Relaxed structures from a DFT study of La on Al's site in AlN (P63mc)

They can include metastable forms and reference structures, such as a clean host or a free molecule. Learned potentials proposed many of the starting structures, and made any amorphous part.

A periodic cell (Al31LaN32, charge +2), relaxed in DD-RSH-CAM:
64
Lattice="7.7677 2.6908 -4.9791 -1.5535 8.0724 -4.9791 7.7677 2.6908 4.9791" pbc="T T T"
N 7.777 9.849 -8.05
N 4.648 9.858 -8.048
Al 6.206 8.989 -7.476
N 7.78 6.824 -5.763
N 4.714 6.25 -5.558
N 3.135 8.941 -5.567
N 9.342 9.04 -5.587
N 6.195 9.062 -5.582
N 10.856 11.626 -5.569
La 7.734 4.777 -5.072
Al 3.115 7.152 -4.984
Al 6.114 7.337 -4.958
Al 9.426 7.32 -4.955
Al 4.638 9.871 -4.959
Al 7.772 9.872 -4.965
Al 10.894 9.875 -4.96
Al 12.401 12.465 -4.956
N 1.599 4.505 -3.113
N 4.668 4.461 -3.065
N 10.866 4.455 -3.068
N 6.232 7.149 -3.084
N 9.295 7.142 -3.085
N 3.127 7.164 -3.097
N 12.397 7.167 -3.072
N 4.661 9.827 -3.083
N 7.767 9.828 -3.087
N 10.871 9.844 -3.067
N 13.934 9.895 -3.11
N 7.758 4.417 -2.827
Al 3.103 3.568 -2.483
Al 10.863 6.247 -2.489
Al 1.581 6.287 -2.505
Al 4.657 6.258 -2.491
Al 3.112 8.939 -2.482
Al 6.218 8.963 -2.478
Al 9.322 8.957 -2.48
Al 12.424 8.957 -2.488
Al 10.874 11.635 -2.479
Al 6.162 3.533 -2.393
Al 9.362 3.533 -2.4
Al 7.762 6.307 -2.381
N 1.693 0.755 -0.633
N 3.071 3.562 -0.575
N 13.815 6.115 -0.633
N 10.855 6.246 -0.601
N 4.646 6.26 -0.596
N 9.354 8.923 -0.598
N 6.216 8.955 -0.589
N 6.178 3.584 -0.511
N 9.328 3.587 -0.515
N 7.756 6.271 -0.508
Al 3.167 1.753 0.022
Al 4.635 4.486 0.02
Al 7.758 4.464 0.022
Al 10.889 4.471 0.021
Al 12.351 7.147 0.028
Al 6.17 7.173 -0.008
Al 9.349 7.163 -0.008
Al 7.804 9.784 0.012
N 10.89 4.477 1.91
N 7.757 4.511 2.015
Al 7.766 6.397 2.296
Al 6.163 3.537 2.431
Al 9.362 3.54 2.443

A periodic cell (Al31LaN32), relaxed in DD-RSH-CAM:
64
Lattice="7.7677 2.6908 -4.9791 -1.5535 8.0724 -4.9791 7.7677 2.6908 4.9791" pbc="T T T"
N 4.662 9.901 -8.07
N 7.776 9.883 -8.06
Al 3.124 8.969 -7.467
Al 6.209 8.999 -7.473
N 7.758 6.626 -5.703
N 4.688 6.261 -5.558
N 3.185 8.951 -5.579
N 6.202 9.046 -5.583
N 9.352 9.019 -5.578
N 10.846 11.608 -5.579
La 7.768 4.483 -4.976
Al 3.125 7.164 -4.99
Al 6.193 7.275 -4.993
Al 9.329 7.258 -4.997
Al 7.781 9.848 -4.968
Al 4.669 9.868 -4.957
Al 10.877 9.864 -4.97
Al 12.36 12.507 -4.997
N 1.583 4.506 -3.09
N 4.669 4.479 -3.077
N 10.864 4.467 -3.081
N 3.115 7.17 -3.099
N 6.224 7.169 -3.077
N 9.291 7.156 -3.09
N 12.369 7.198 -3.094
N 4.657 9.828 -3.09
N 7.772 9.816 -3.096
N 10.872 9.867 -3.071
N 13.933 9.905 -3.094
N 7.763 4.485 -2.647
Al 3.104 3.585 -2.486
Al 1.57 6.287 -2.488
Al 4.662 6.277 -2.501
Al 10.846 6.266 -2.495
Al 3.109 8.949 -2.489
Al 6.214 8.972 -2.486
Al 9.329 8.954 -2.488
Al 12.422 8.972 -2.48
Al 6.173 3.575 -2.358
Al 9.353 3.568 -2.357
Al 7.758 6.317 -2.358
N 1.862 0.718 -0.729
N 13.676 6.111 -0.725
N 3.079 3.571 -0.584
N 10.802 6.25 -0.604
N 4.653 6.282 -0.601
N 9.376 8.909 -0.599
N 6.215 8.999 -0.584
N 6.155 3.585 -0.482
N 9.347 3.572 -0.482
N 7.74 6.329 -0.482
Al 3.202 1.755 -0.016
Al 4.613 4.503 0.016
Al 7.754 4.491 -0.013
Al 10.896 4.481 0.01
Al 12.332 7.142 -0.014
Al 6.173 7.204 0.015
Al 9.323 7.165 0.023
Al 7.848 9.802 -0.016
N 10.919 4.504 1.882
N 7.761 4.488 1.975
Al 9.392 3.545 2.412
Al 6.135 3.554 2.419
Al 7.756 6.362 2.42

A periodic cell (Al31LaN32, charge -1, net moment 1 μB), relaxed in DD-RSH-CAM:
64
Lattice="7.7677 2.6908 -4.9791 -1.5535 8.0724 -4.9791 7.7677 2.6908 4.9791" pbc="T T T"
N 4.657 9.895 -8.044
N 7.768 9.883 -8.049
Al 6.206 9.004 -7.46
Al 3.128 8.962 -7.445
N 7.782 6.721 -5.66
N 3.174 8.965 -5.556
N 9.369 9.035 -5.562
N 6.186 9.062 -5.569
N 10.842 11.585 -5.562
N 4.662 6.277 -5.506
La 7.693 4.529 -5.12
Al 3.103 7.177 -4.968
Al 6.186 7.289 -4.973
Al 9.349 7.281 -4.964
Al 7.784 9.852 -4.976
Al 12.35 12.48 -4.964
Al 4.659 9.893 -4.937
Al 10.89 9.857 -4.937
N 1.551 4.497 -3.074
N 4.639 4.486 -3.06
N 10.861 4.475 -3.07
N 3.095 7.182 -3.081
N 6.202 7.193 -3.06
N 9.294 7.164 -3.065
N 12.342 7.187 -3.111
N 7.784 9.812 -3.101
N 4.649 9.862 -3.074
N 13.928 9.935 -3.111
N 10.893 9.855 -3.035
N 7.737 4.502 -2.72
Al 3.077 3.579 -2.481
Al 1.555 6.281 -2.47
Al 4.645 6.287 -2.496
Al 10.841 6.268 -2.481
Al 3.106 8.967 -2.47
Al 6.206 8.999 -2.481
Al 9.338 8.954 -2.466
Al 6.168 3.588 -2.38
Al 9.323 3.586 -2.405
Al 7.744 6.318 -2.38
Al 12.485 8.936 -2.432
N 1.859 0.72 -0.73
N 13.606 6.045 -0.681
N 3.071 3.571 -0.583
N 4.653 6.282 -0.599
N 10.78 6.256 -0.59
N 9.358 8.912 -0.577
N 6.21 9.007 -0.583
N 6.157 3.598 -0.501
N 9.35 3.571 -0.527
N 7.73 6.322 -0.501
Al 3.177 1.761 -0.002
Al 4.611 4.501 0.01
Al 7.767 4.485 -0.015
Al 10.895 4.477 0.003
Al 12.316 7.142 0.006
Al 6.175 7.209 0.01
Al 9.297 7.163 0.042
Al 7.83 9.821 -0.001
N 7.816 4.457 1.928
N 10.93 4.497 1.878
Al 9.408 3.538 2.411
Al 6.13 3.63 2.476
Al 7.689 6.33 2.476

A periodic cell (Al31LaN32, charge -2), relaxed in DD-RSH-CAM:
64
Lattice="7.7677 2.6908 -4.9791 -1.5535 8.0724 -4.9791 7.7677 2.6908 4.9791" pbc="T T T"
N 7.772 9.887 -8.05
N 4.656 9.899 -8.034
Al 6.206 9.021 -7.46
Al 3.149 8.943 -7.434
N 7.783 6.752 -5.628
N 9.384 9.032 -5.555
N 6.182 9.074 -5.563
N 10.852 11.574 -5.555
N 4.642 6.288 -5.457
N 3.177 8.973 -5.543
La 7.686 4.533 -5.169
Al 3.093 7.183 -4.956
Al 6.179 7.295 -4.96
Al 9.353 7.28 -4.953
Al 7.794 9.846 -4.981
Al 12.354 12.477 -4.953
Al 10.903 9.849 -4.913
Al 4.658 9.916 -4.92
N 12.281 7.16 -3.154
N 13.921 10.001 -3.154
N 1.514 4.479 -3.062
N 10.859 4.47 -3.071
N 3.079 7.192 -3.07
N 9.29 7.163 -3.055
N 7.808 9.792 -3.107
N 4.647 9.903 -3.061
N 4.617 4.488 -3.049
N 6.189 7.21 -3.049
N 10.925 9.837 -3.013
N 7.731 4.506 -2.756
Al 3.05 3.571 -2.49
Al 1.546 6.264 -2.465
Al 4.632 6.294 -2.502
Al 10.826 6.259 -2.481
Al 9.365 8.945 -2.455
Al 3.116 8.982 -2.465
Al 6.2 9.026 -2.49
Al 6.163 3.597 -2.401
Al 9.319 3.589 -2.428
Al 7.734 6.318 -2.401
Al 12.611 8.863 -2.386
N 1.88 0.708 -0.737
N 3.059 3.563 -0.599
N 9.365 3.562 -0.558
N 13.58 6.028 -0.648
N 4.654 6.282 -0.608
N 10.767 6.253 -0.584
N 9.352 8.906 -0.564
N 6.211 9.022 -0.599
N 6.161 3.607 -0.524
N 7.724 6.314 -0.524
Al 3.176 1.764 0
Al 4.603 4.494 -0.011
Al 7.785 4.475 -0.025
Al 10.905 4.471 -0.002
Al 12.307 7.145 0.019
Al 6.177 7.22 -0.011
Al 7.827 9.82 0
Al 9.277 7.152 0.059
N 7.907 4.404 1.869
N 10.959 4.486 1.872
Al 9.448 3.514 2.401
Al 6.131 3.772 2.51
Al 7.567 6.259 2.509

A periodic cell (Al31LaN32, charge -3, net moment 1 μB), relaxed in DD-RSH-CAM:
64
Lattice="7.7677 2.6908 -4.9791 -1.5535 8.0724 -4.9791 7.7677 2.6908 4.9791" pbc="T T T"
N 4.648 9.881 -8.021
N 7.775 9.873 -8.038
Al 6.204 9.007 -7.45
Al 3.137 8.944 -7.42
N 0.399 8.736 -5.729
N 7.749 6.817 -5.613
N 6.168 9.087 -5.56
N 4.636 6.29 -5.454
N 3.184 8.977 -5.53
N 9.394 9.028 -5.546
N 10.858 11.564 -5.546
La 7.739 4.499 -5.266
Al 0.058 7.125 -4.964
Al 3.086 7.185 -4.951
Al 7.791 9.839 -4.985
Al 6.168 7.306 -4.935
Al 9.327 7.269 -4.933
Al 10.902 9.848 -4.898
Al 4.657 9.933 -4.921
Al 12.347 12.502 -4.933
N 1.511 4.479 -3.061
N 10.871 4.473 -3.059
N 3.075 7.192 -3.063
N 12.301 7.164 -3.148
N 7.806 9.793 -3.112
N 4.643 9.904 -3.061
N 13.926 9.979 -3.147
N 4.597 4.492 -3.031
N 6.174 7.224 -3.031
N 9.299 7.176 -3.042
N 10.921 9.838 -2.998
N 7.737 4.5 -2.751
Al 3.03 3.559 -2.472
Al 1.546 6.257 -2.451
Al 4.629 6.295 -2.489
Al 10.835 6.265 -2.471
Al 3.121 8.985 -2.451
Al 6.198 9.048 -2.472
Al 6.171 3.598 -2.436
Al 9.314 3.59 -2.44
Al 7.735 6.308 -2.436
Al 12.613 8.86 -2.377
Al 9.356 8.953 -2.442
N 3.049 3.563 -0.583
N 6.144 3.61 -0.552
N 9.375 3.554 -0.573
N 13.502 6.021 -0.632
N 4.648 6.283 -0.597
N 7.711 6.326 -0.552
N 10.747 6.257 -0.58
N 9.351 8.895 -0.552
N 6.204 9.027 -0.583
Al 7.78 4.476 -0.064
Al 3.178 1.765 0.015
Al 4.602 4.492 -0.007
Al 10.908 4.475 -0.005
Al 12.289 7.147 0.044
Al 6.176 7.219 -0.007
Al 9.26 7.142 0.058
N 7.896 4.412 1.795
N 10.956 4.486 1.867
Al 9.424 3.526 2.4
Al 6.153 3.748 2.539
Al 7.596 6.249 2.537

A periodic cell (Al31LaN32, charge +1, net moment 1 μB), relaxed in DD-RSH-CAM:
64
Lattice="7.7677 2.6908 -4.9791 -1.5535 8.0724 -4.9791 7.7677 2.6908 4.9791" pbc="T T T"
N 4.675 9.906 -8.056
N 7.79 9.884 -8.053
Al 3.123 8.973 -7.457
Al 6.233 8.998 -7.464
N 7.775 6.566 -5.668
N 4.705 6.264 -5.558
N 3.176 8.96 -5.574
N 6.217 9.035 -5.578
N 9.354 9.012 -5.572
N 10.852 11.619 -5.58
La 7.651 4.421 -5.024
Al 0.09 7.125 -4.977
Al 3.129 7.178 -4.985
Al 9.34 7.248 -4.982
Al 6.211 7.275 -4.977
Al 4.677 9.857 -4.97
Al 7.79 9.857 -4.965
Al 10.877 9.857 -4.965
Al 12.38 12.412 -4.946
N 1.591 4.504 -3.088
N 4.684 4.485 -3.068
N 10.878 4.477 -3.074
N 3.124 7.172 -3.095
N 6.232 7.18 -3.071
N 9.306 7.168 -3.081
N 12.375 7.204 -3.101
N 4.663 9.825 -3.097
N 7.783 9.834 -3.085
N 10.884 9.877 -3.069
N 13.953 9.906 -3.088
N 7.775 4.491 -2.72
Al 3.108 3.585 -2.473
Al 0.004 3.676 -2.545
Al 1.58 6.288 -2.483
Al 4.674 6.294 -2.492
Al 10.849 6.272 -2.502
Al 3.109 8.949 -2.498
Al 6.229 8.977 -2.486
Al 9.34 8.96 -2.485
Al 12.433 8.982 -2.486
Al 9.361 3.576 -2.377
Al 7.771 6.318 -2.381
Al 6.191 3.584 -2.347
N 13.536 6.026 -0.776
N 1.811 0.762 -0.687
N 3.095 3.582 -0.582
N 4.664 6.295 -0.597
N 10.817 6.252 -0.605
N 9.381 8.925 -0.594
N 6.227 9.007 -0.579
N 6.177 3.593 -0.47
N 9.349 3.58 -0.495
N 7.754 6.32 -0.498
Al 3.192 1.775 -0.002
Al 4.616 4.516 0.003
Al 7.776 4.497 -0.004
Al 10.891 4.48 0.016
Al 6.197 7.197 0.016
Al 9.319 7.174 0.021
Al 12.259 7.203 0.035
N 10.918 4.505 1.889
N 7.76 4.487 1.995
Al 6.139 3.555 2.288
Al 9.399 3.552 2.434

A periodic cell (Al31LaN32, charge -4), relaxed in DD-RSH-CAM:
64
Lattice="7.7677 2.6908 -4.9791 -1.5535 8.0724 -4.9791 7.7677 2.6908 4.9791" pbc="T T T"
N 4.612 9.849 -7.97
N 7.799 9.707 -7.803
Al 2.997 8.983 -7.363
Al 6.176 8.961 -7.405
N 0.549 8.651 -6.217
N 7.726 6.708 -5.648
N 4.657 6.279 -5.513
N 3.131 8.965 -5.463
N 6.115 9.018 -5.545
N 9.435 8.956 -5.51
N 10.942 11.567 -5.51
La 8.032 4.333 -5.404
Al 7.779 9.794 -5.114
Al 4.565 4.468 -4.925
Al 3.095 7.181 -4.918
Al 9.313 7.185 -4.887
Al 0.064 7.315 -4.862
Al 6.179 7.265 -4.925
Al 4.627 9.885 -4.922
Al 10.898 9.853 -4.884
Al 12.416 12.558 -4.887
N 7.748 9.727 -3.254
N 1.585 4.473 -3.06
N 12.375 7.227 -3.075
N 4.686 9.844 -3.061
N 13.911 9.885 -3.075
N 4.641 4.496 -3.028
N 3.127 7.164 -3.027
N 6.194 7.186 -3.028
N 9.311 7.226 -2.992
N 10.85 9.88 -2.987
Al 9.332 3.58 -2.8
N 11.027 4.536 -2.826
N 7.722 4.512 -2.604
Al 3.088 3.54 -2.459
Al -0.012 3.67 -2.507
Al 6.245 9.009 -2.459
Al 6.191 3.572 -2.419
Al 1.605 6.22 -2.392
Al 4.671 6.272 -2.439
Al 7.769 6.306 -2.418
Al 10.862 6.316 -2.426
Al 3.182 8.954 -2.392
Al 12.404 8.983 -2.435
Al 9.254 9.057 -2.383
N 13.587 6.098 -0.669
N 3.076 3.547 -0.563
N 10.782 6.338 -0.566
N 6.232 9.014 -0.564
N 6.118 3.572 -0.517
N 4.669 6.273 -0.545
N 7.732 6.369 -0.516
N 9.335 8.949 -0.483
N 9.354 3.568 -0.413
Al 7.743 4.498 -0.162
Al 10.943 4.51 -0.135
Al 4.601 4.474 0.031
Al 6.193 7.231 0.031
Al 3.018 1.666 0.116
Al 9.287 7.194 0.058
N 10.984 4.571 1.725
N 7.698 4.525 1.842
Al 9.405 3.539 2.029
Al 6.136 3.556 2.472

A periodic cell (Al31LaN32, charge -2, net moment 2 μB), relaxed in DD-RSH-CAM:
64
Lattice="7.7677 2.6908 -4.9791 -1.5535 8.0724 -4.9791 7.7677 2.6908 4.9791" pbc="T T T"
N 4.646 9.877 -8.035
N 7.776 9.866 -8.033
Al 6.205 8.994 -7.453
Al 3.113 8.966 -7.433
N 7.745 6.785 -5.663
N 0.417 8.729 -5.705
N 9.378 9.028 -5.555
N 6.178 9.075 -5.568
N 10.85 11.578 -5.554
N 4.665 6.275 -5.515
N 3.192 8.967 -5.548
La 7.758 4.487 -5.24
Al 0.071 7.118 -4.96
Al 3.103 7.177 -4.967
Al 9.321 7.266 -4.951
Al 7.783 9.851 -4.981
Al 6.178 7.301 -4.949
Al 4.664 9.91 -4.946
Al 10.887 9.857 -4.929
Al 12.346 12.509 -4.949
N 1.553 4.502 -3.082
N 10.88 4.477 -3.053
N 3.096 7.182 -3.077
N 9.305 7.182 -3.058
N 12.364 7.194 -3.102
N 7.784 9.818 -3.109
N 4.646 9.859 -3.082
N 13.931 9.914 -3.103
N 4.617 4.488 -3.042
N 6.19 7.213 -3.043
N 10.887 9.859 -3.028
N 7.749 4.494 -2.744
Al -0.043 3.641 -2.49
Al 3.056 3.565 -2.462
Al 1.56 6.274 -2.459
Al 4.647 6.287 -2.487
Al 10.85 6.274 -2.474
Al 3.115 8.967 -2.459
Al 6.208 9.028 -2.46
Al 9.327 8.964 -2.455
Al 6.184 3.595 -2.428
Al 9.316 3.591 -2.423
Al 7.746 6.3 -2.43
Al 12.468 8.945 -2.438
N 13.523 6.04 -0.677
N 3.067 3.572 -0.564
N 4.648 6.284 -0.589
N 10.762 6.257 -0.589
N 9.365 8.896 -0.569
N 6.206 9.01 -0.562
N 6.147 3.602 -0.538
N 9.351 3.57 -0.54
N 7.72 6.33 -0.539
Al 3.193 1.76 0.02
Al 4.617 4.499 0.013
Al 7.758 4.492 -0.037
Al 10.895 4.479 -0.001
Al 12.298 7.143 0.032
Al 6.178 7.205 0.012
Al 9.283 7.151 0.033
N 7.79 4.48 1.868
N 10.922 4.495 1.872
Al 9.382 3.549 2.439
Al 6.153 3.598 2.498

A periodic cell (Al31LaN32, charge -3, net moment 3 μB), relaxed in DD-RSH-CAM:
64
Lattice="7.7677 2.6908 -4.9791 -1.5535 8.0724 -4.9791 7.7677 2.6908 4.9791" pbc="T T T"
N 4.65 9.869 -8.04
N 7.767 9.862 -8.034
Al 3.106 8.956 -7.438
Al 6.207 8.979 -7.446
N 7.735 6.772 -5.606
N 0.421 8.724 -5.63
N 3.2 8.962 -5.555
N 9.381 9.029 -5.555
N 6.179 9.086 -5.563
N 10.851 11.575 -5.555
N 4.655 6.28 -5.497
La 7.765 4.483 -5.168
Al 3.093 7.181 -4.964
Al 9.324 7.271 -4.954
Al 7.788 9.859 -4.966
Al 12.345 12.504 -4.954
Al 6.168 7.317 -4.937
Al 4.659 9.915 -4.941
Al 10.893 9.854 -4.926
N 1.537 4.516 -3.084
N 10.877 4.485 -3.055
N 3.083 7.187 -3.072
N 9.312 7.181 -3.061
N 12.376 7.178 -3.086
N 7.8 9.833 -3.101
N 4.623 9.861 -3.084
N 13.952 9.907 -3.085
N 4.586 4.489 -3.036
N 6.171 7.235 -3.036
N 10.906 9.846 -3.028
N 7.737 4.501 -2.651
Al 1.55 6.27 -2.459
Al 4.635 6.291 -2.477
Al 10.861 6.277 -2.467
Al 3.11 8.974 -2.459
Al 9.331 8.974 -2.459
Al 2.996 3.532 -2.438
Al 6.139 3.581 -2.433
Al 9.335 3.578 -2.429
Al 7.734 6.345 -2.433
Al 12.503 8.924 -2.422
Al 6.205 9.09 -2.438
N 6.108 3.581 -0.576
N 9.382 3.55 -0.577
N 13.536 6.056 -0.628
N 10.753 6.248 -0.584
N 4.653 6.28 -0.579
N 7.719 6.37 -0.576
N 9.372 8.889 -0.576
N 3.076 3.581 -0.539
N 6.202 8.996 -0.539
Al 7.75 4.493 -0.208
Al 3.208 1.762 0.019
Al 4.625 4.495 0.032
Al 10.889 4.467 0.013
Al 9.276 7.149 0.038
Al 12.281 7.142 0.042
Al 6.186 7.197 0.033
Al 7.844 9.791 0.019
N 7.76 4.487 1.632
N 10.918 4.471 1.878
Al 6.246 3.629 2.512
Al 9.274 3.613 2.489
Al 7.746 6.226 2.513
